Relaxed structures: Na5PuO6

In Na5PuO6, one O atom in 18 (site 1 of 2) was replaced by F, P or S. All runs used one cell of 36 atoms, in which the atoms and the lattice relaxed.

Na5PuO6 (C2/m), spin-polarized, relaxed in PBEsol:
{"group": "C2/m", "cell": {"a": 5.786, "b": 9.939, "c": 5.715, "beta": 110.54}, "sites": [["Na", "2a", 0, 0, 0], ["Na", "4g", 0, 0.3265, 0], ["Na", "4h", 0, 0.1669, 0.5], ["O", "4i", 0.2099, 0.5, 0.2905], ["O", "8j", 0.2169, 0.3563, 0.7229], ["Pu", "2d", 0, 0.5, 0.5]]}

F substituting for O (site 1 of 2) in Na5PuO6 (C2/m), 1 in 18, spin-polarized, relaxed in PBEsol:
36
Lattice="-0.8826 -4.9573 -5.3622 -0.8826 4.9573 -5.3622 7.8324 0 -5.3893" pbc="T T T"
O 3.809 0 -14.547
O 2.96 -1.431 -12.241
O 2.96 1.431 -12.241
F 6.077 0 -12.14
Na 4.055 -3.242 -10.748
Na 6.942 -1.745 -10.732
Na 6.942 1.745 -10.732
Na 4.055 3.242 -10.748
Na 3.909 0 -10.647
O 5.145 -1.43 -9.256
O 5.145 1.43 -9.256
O -0.678 -1.413 -9.24
O 1.873 0 -9.246
O -0.678 1.413 -9.24
Na 5.912 -3.299 -8.051
Na 3.047 -1.646 -8.074
Pu 0.17 0 -8.081
Pu 5.956 0 -8.072
Na 3.047 1.646 -8.074
Na 5.912 3.299 -8.051
O 0.921 -1.41 -6.86
O 6.769 -1.437 -6.879
O 4.327 0 -6.944
O 0.921 1.41 -6.86
O 6.769 1.437 -6.879
Na 2.051 -3.252 -5.374
Na 2.024 0 -5.373
Na 2.051 3.252 -5.374
O 3.116 -1.425 -3.902
O 3.116 1.425 -3.902
O -0.247 0 -3.823
Na 1.026 -1.651 -2.698
Pu 3.923 0 -2.706
Na 1.026 1.651 -2.698
O 2.282 0 -1.585
Na 0.018 0 -0.02

P substituting for O (site 1 of 2) in Na5PuO6 (C2/m), 1 in 18, spin-polarized, relaxed in PBEsol:
36
Lattice="-0.8844 -5.056 -5.3876 -0.8844 5.056 -5.3876 7.9449 0 -5.4308" pbc="T T T"
Na 6.089 0 -16.136
P 6.186 0 -12.06
Na 4.116 -3.318 -10.85
Na 4.116 3.318 -10.85
Na 3.854 0 -10.647
O -0.601 -1.417 -9.306
O 5.222 -1.438 -9.305
O 1.918 0 -9.307
O -0.601 1.417 -9.306
O 5.222 1.438 -9.305
Pu 0.277 0 -8.151
Na 0.156 -3.358 -8.073
Na 5.886 -3.238 -8.145
Na 3.115 -1.688 -8.113
Pu 6.058 0 -8.146
Na 3.115 1.688 -8.113
Na 5.886 3.238 -8.145
Na 0.156 3.358 -8.073
O 4.424 0 -7.017
O 3.845 -3.613 -6.948
O 1.034 -1.417 -6.943
O 6.875 -1.412 -6.945
O 1.034 1.417 -6.943
O 6.875 1.412 -6.945
O 3.845 3.613 -6.948
Na 2.096 -3.329 -5.441
Na 2.096 3.329 -5.441
Na 1.951 0 -5.337
Na -0.766 -2.01 -5.24
Na -0.766 2.01 -5.24
O 3.168 -1.438 -3.948
O -0.237 0 -3.87
O 5.641 0 -3.861
O 3.168 1.438 -3.948
Pu 3.963 0 -2.756
O 2.317 0 -1.638

S substituting for O (site 1 of 2) in Na5PuO6 (C2/m), 1 in 18, spin-polarized, relaxed in PBEsol:
36
Lattice="-0.8836 -5.0186 -5.4159 -0.8836 5.0186 -5.4159 7.9586 0 -5.4627" pbc="T T T"
Na 6.188 0 -16.285
S 6.212 0 -12.214
Na 4.127 -3.286 -10.885
Na 4.127 3.286 -10.885
Na 3.947 0 -10.748
O -0.561 -1.413 -9.373
O 1.923 0 -9.357
O -0.561 1.413 -9.373
O 5.227 -1.432 -9.32
O 5.227 1.432 -9.32
Na 5.889 -3.26 -8.189
Na 3.128 -1.68 -8.178
Pu 0.269 0 -8.215
Na 3.128 1.68 -8.178
Na 5.889 3.26 -8.189
Na 0.147 -3.344 -8.112
Pu 6.045 0 -8.137
Na 0.147 3.344 -8.112
O 3.842 -3.582 -6.985
O 1.037 -1.403 -7.027
O 4.39 0 -7.022
O 1.037 1.403 -7.027
O 3.842 3.582 -6.985
O 6.857 -1.421 -6.942
O 6.857 1.421 -6.942
Na 2.116 -3.297 -5.468
Na 2.131 0 -5.493
Na 2.116 3.297 -5.468
Na -0.788 -1.865 -5.249
Na -0.788 1.865 -5.249
O 3.144 -1.438 -3.965
O 3.144 1.438 -3.965
O 5.577 0 -3.889
O -0.255 0 -3.77
Pu 3.94 0 -2.764
O 2.305 0 -1.627
